Relaxed structures: SiO2

Films of SiO2 with (0001) faces were cut to different thicknesses. Each has the bulk's composition, and bare surfaces. The in-plane lattice was held at the bulk's, and all atoms relaxed.

SiO2 (P3221), relaxed in PBE (SIESTA):
{"group": "P3_221", "cell": {"a": 4.911, "c": 5.413}, "sites": [["O", "6c", 0.1262, 0.7203, 0.5597], ["Si", "3a", 0, 0.463, "1/3"]]}

The (0001) surface of SiO2 (P3221), 5.5 Å film, relaxed in PBE (SIESTA):
9
Lattice="4.9114 0 0 -2.4557 4.2534 0 0 0 17.9405" pbc="T T F"
O 0.529 1.69 6.737
Si -0.787 1.737 7.536
O 3.055 0.536 7.767
O -1.374 3.065 8.351
Si 2.065 0 8.97
O 1.082 1.188 9.589
O 0.599 3.718 10.174
Si 1.669 2.517 10.404
O 2.985 2.564 11.203

The (0001) surface of SiO2 (P3221), 9.1 Å film, relaxed in PBE (SIESTA):
15
Lattice="4.9114 0 0 -2.4557 4.2534 0 0 0 21.5755" pbc="T T F"
O 0.863 1.543 6.73
Si -0.423 1.673 7.568
O 3.414 0.488 7.872
O -1.025 3.006 8.34
Si -0.147 4.25 8.966
O 1.246 1.132 9.555
O 0.692 3.68 10.284
Si 1.297 2.246 10.788
O 2.841 2.439 11.291
O 0.357 1.645 12.021
Si 3.754 1.998 12.609
O 3.116 0.615 13.236
O -1.284 3.201 13.704
Si 1.66 0.471 14.007
O 0.905 1.519 14.845

The (0001) surface of SiO2 (P3221), 10.9 Å film, relaxed in PBE (SIESTA):
18
Lattice="4.9114 0 0 -2.4557 4.2534 0 0 0 23.393" pbc="T T F"
O 0.683 1.626 6.73
Si -0.609 1.739 7.56
O 3.222 0.554 7.838
O -1.193 3.057 8.371
Si 2.163 0.046 8.972
O 1.116 1.179 9.583
O 0.598 3.738 10.253
Si 1.156 2.302 10.804
O 2.687 2.511 11.347
O 0.232 1.743 12.046
Si 3.611 1.951 12.589
O 3.054 0.515 13.14
O -1.34 3.074 13.81
Si -0.293 4.207 14.421
O 1.262 1.196 15.022
O 0.767 3.7 15.555
Si 1.847 2.515 15.833
O 3.139 2.628 16.663
